Cd2ZnO3 (P-6m2)

Cd2ZnO3 was modelled from Mg2ZnO3 (P-6m2; itself made from MgO by substitution) by replacing Mg by Cd.

VASP relaxed the cell in r2SCAN, with PBE PAW potentials (O, Zn, Cd), a 520 eV cutoff, Gaussian smearing of 0.1 eV. A copy was also relaxed with PBEsol (GPAW), the machine-learned potential SevenNet-0 and optB86b-vdW (VASP).

Computing times, on virtual CPUs of a shared Intel Xeon server
Method | k-points | One run
r2SCAN (VASP) | 9×9×2 | not given
r2SCAN (GPAW) | 9×9×2 | 4.5 min on 8 CPUs
PBEsol (GPAW) | 9×9×2 | 3.4 min on 4 CPUs
optB86b-vdW (VASP) | 9×9×2 | not given
SCAN (GPAW) | 9×9×2 | 6 min on 6 CPUs
SevenNet-0 | n/a | under 1 s on 1 CPU
One run is the wall time to compute the 12-atom cell from scratch, at fixed geometry with those k-points, plus any analysis of its bands, orbitals and charges, which differs between methods.

A machine-learned potential finds that this structure, once disturbed, distorts and gains at least 27 meV per atom. The density of states is a broadened average over interpolated bands, and can be 20% or more from the value at the Fermi level itself.

The crystal is hexagonal (P-6m2). Its primitive cell in POSCAR format:
Cd2ZnO3
1.0
3.7803 0 0
-1.8902 3.2739 0
0 0 13.8683
O Cd Zn
6 4 2
Direct
0.6667 0.3333 0.8186
0.3333 0.6667 0
0.6667 0.3333 0.1814
0.3333 0.6667 0.3374
0.6667 0.3333 0.5
0.3333 0.6667 0.6626
0.6667 0.3333 0
0.3333 0.6667 0.8263
0.3333 0.6667 0.1737
0.3333 0.6667 0.5
0.6667 0.3333 0.3387
0.6667 0.3333 0.6613

Formation energy (eV/atom): r2SCAN gives −1.252, PBEsol gives −1.078, SevenNet-0 gives −1.084, optB86b-vdW gives −1.188
Volume per atom (Å³): r2SCAN gives 14.30, PBEsol gives 13.99, SevenNet-0 gives 14.77, optB86b-vdW gives 14.46
Bulk modulus (GPa): SevenNet-0 gives 113
Density of states within 0.4 eV of E_F (states/eV per atom): r2SCAN gives 0.13, PBEsol gives 0.15, optB86b-vdW gives 0.17

It has no band gap in r2SCAN, and the states at the Fermi level are mainly O p and Cd d.

At 0 K, SevenNet-0 finds it unstable, with imaginary vibration in a supercell of 48 atoms (down to 148i cm⁻¹).